Relaxed structures: HfZrN2

One point defect at a time was put into HfZrN2: N vacancy; Zr vacancy; Zr-on-Hf antisite. The perfect cell has 32 atoms. Its lattice was held, and the atoms relaxed.

A neutral N vacancy in HfZrN2 (I41/amd), 32-atom cell, relaxed in PBEsol (VASP):
31
Lattice="4.5239 -4.5239 0 4.5239 4.5239 0 -4.5239 0 9.0428" pbc="T T T"
Hf 6.786 -2.215 0.004
Zr 4.532 0 0.005
N 6.786 0 0.026
Zr 9.04 0 0.005
Hf 6.786 2.215 0.004
N 2.262 -2.273 2.245
Zr 4.524 -2.262 2.221
N 2.262 2.273 2.245
Zr 4.524 2.262 2.221
N -0.008 0 2.311
Hf 2.262 0 2.286
N 4.532 0 2.311
Hf 6.786 0 2.256
Zr 2.262 -2.264 4.519
Hf -0.001 0 4.519
N 2.262 0 4.483
Hf 4.525 0 4.519
N 6.786 0 4.49
Zr 2.262 2.264 4.519
N 0 -2.262 4.557
N 0 2.262 4.557
Zr -2.262 0 6.743
N 0.007 0 6.738
N 4.517 0 6.738
Hf 0 -2.262 6.817
N 2.262 -2.253 6.804
Zr 2.262 0 6.791
Hf 0 2.262 6.817
N 2.262 2.253 6.804
N 0 -2.262 9.007
N 0 2.262 9.007

A neutral Zr vacancy in HfZrN2 (I41/amd), 32-atom cell, relaxed in PBEsol (VASP):
{"group": "I-42m", "cell": {"a": 6.398, "c": 18.086}, "sites": [["Hf", "4c", 0, 0.5, 0], ["Hf", "4e", 0, 0, 0.2471], ["Hf", "8i", 0.2442, 0.2442, 0.6214], ["N", "4e", 0, 0, 0.1245], ["N", "4e", 0, 0, 0.3691], ["N", "8h", 0, 0.5, 0.1229], ["N", "8i", 0.2455, 0.2455, 0.002], ["N", "8i", 0.2496, 0.2496, 0.2477], ["Zr", "2a", 0, 0, 0], ["Zr", "4d", 0, 0.5, 0.25], ["Zr", "8i", 0.2476, 0.2476, 0.3779]]}

A neutral Zr-on-Hf antisite in HfZrN2 (I41/amd), 32-atom cell, relaxed in PBEsol (VASP):
{"group": "I-42m", "cell": {"a": 6.398, "c": 18.086}, "sites": [["Hf", "2a", 0, 0, 0], ["Hf", "4d", 0, 0.5, 0.25], ["Hf", "8i", 0.2493, 0.2493, 0.3751], ["N", "4e", 0, 0, 0.123], ["N", "4e", 0, 0, 0.375], ["N", "8h", 0, 0.5, 0.1269], ["N", "8i", 0.2463, 0.2463, 0.998], ["N", "8i", 0.2499, 0.2499, 0.7519], ["Zr", "2b", 0, 0, 0.5], ["Zr", "4c", 0, 0.5, 0], ["Zr", "4e", 0, 0, 0.2498], ["Zr", "8i", 0.2494, 0.2494, 0.6248]]}
